Computed properties of NaLi2GaI4 (I4/mmm)

This crystal was derived from Na3GaI4 (I4/mmm) by replacing 66.7% of the Na by Li in an ordered pattern.

Method
The geometry is from r2SCAN (our DFT code, 500 eV cutoff) under symmetry constraints. Single-point runs followed with the hybrid HSE06 (VASP). Values from PBEsol (our DFT code) follow a separate relaxation.

Computing times, on virtual CPUs of a shared AMD EPYC server
Method | k-points | One run
r2SCAN (our DFT code) | 5×5×5 | 36 s on 1 CPU
PBEsol (our DFT code) | 5×5×5 | 22 s on 1 CPU
HSE06 (VASP) | 3×3×3 | not given
HSE03 (VASP) | 3×3×3 | not given
One run is the wall time to compute the 8-atom cell from scratch, at fixed geometry with those k-points, plus any analysis of its bands, orbitals and charges, which differs between methods.

A machine-learned potential finds that this structure, once disturbed, distorts and gains at least 14 meV per atom. Spin-orbit coupling is left out of the properties listed below, though the crystal holds I. The formation energy's elemental references include the I2 molecule.

Properties
Band gap (eV): r2SCAN gives 2.07, HSE06 gives 2.34, PBEsol gives 1.54
Formation energy (eV/atom): r2SCAN gives −1.216, PBEsol gives −1.124
Volume per atom (Å³): r2SCAN gives 31.59, PBEsol gives 29.92
Bulk modulus (GPa): PBEsol gives 20
Harmonic-mean electron mass (m_e): r2SCAN gives 0.274, PBEsol gives 0.246
Harmonic-mean hole mass (m_e): r2SCAN gives 0.28, PBEsol gives 0.25

In r2SCAN the gap is direct; the valence edge is mainly I p and Ga s; the conduction edge is mainly Ga p. HLE16 in the program VASP disagrees on the harmonic-mean electron mass, giving 0.390 m_e.

Stability
At 0 K, r2SCAN finds it unstable, with imaginary vibration at the zone centre (down to 50i cm⁻¹), though PBEsol finds no imaginary vibration at the zone centre.

Structure
{"space_group": "I4/mmm (No. 139)", "abc_angstrom": [6.317, 6.317, 12.667], "angles": [90, 90, 90], "sites": [["Na", "2a", 0, 0, 0], ["Li", "4d", 0, 0.5, 0.25], ["Ga", "2b", 0, 0, 0.5], ["I", "4c", 0, 0.5, 0], ["I", "4e", 0, 0, 0.2465]]}